Relaxed structures: K2Cd2STeSe

In K2Cd2STeSe, every Cd atom was replaced by Mn, Zn or Hg. Each began in the structure of K2Cd2STeSe, and the atoms and the lattice relaxed within its symmetry.

K2Cd2STeSe (Cm), relaxed in PBEsol (VASP):
{"group": "Cm", "cell": {"a": 14.451, "b": 4.41, "c": 8.065, "beta": 122.68}, "sites": [["Cd", "2a", 0.1935, 0, 0.0907], ["Cd", "2a", 0.3129, 0.5, 0.9397], ["K", "2a", 0.0667, 0.5, 0.3058], ["K", "2a", 0.4366, 0, 0.6767], ["S", "2a", 0.4984, 0.5, 0.9923], ["Se", "2a", 0.3114, 0.5, 0.2773], ["Te", "2a", 0.1805, 0, 0.7176]]}

K2Cd2STeSe (Cm), relaxed in MS-B86bl (VASP):
{"group": "Cm", "cell": {"a": 14.753, "b": 4.511, "c": 8.354, "beta": 122.22}, "sites": [["Cd", "2a", 0.1919, 0, 0.0846], ["Cd", "2a", 0.3131, 0.5, 0.9387], ["K", "2a", 0.0665, 0.5, 0.3064], ["K", "2a", 0.4373, 0, 0.6826], ["S", "2a", 0.4994, 0.5, 0.9973], ["Se", "2a", 0.3059, 0.5, 0.2631], ["Te", "2a", 0.1859, 0, 0.7273]]}

K2Zn2STeSe (Cm), held on the lattice of K2Cd2STeSe, relaxed in PBEsol (VASP):
{"group": "Cm", "cell": {"a": 14.451, "b": 4.41, "c": 8.065, "beta": 122.68}, "sites": [["K", "2a", 0.0659, 0.5, 0.322], ["K", "2a", 0.4224, 0, 0.6831], ["S", "2a", 0.0018, 0, 0.0011], ["Se", "2a", 0.214, 0, 0.7721], ["Te", "2a", 0.2972, 0.5, 0.2434], ["Zn", "2a", 0.1768, 0, 0.0463], ["Zn", "2a", 0.3219, 0.5, 0.9321]]}
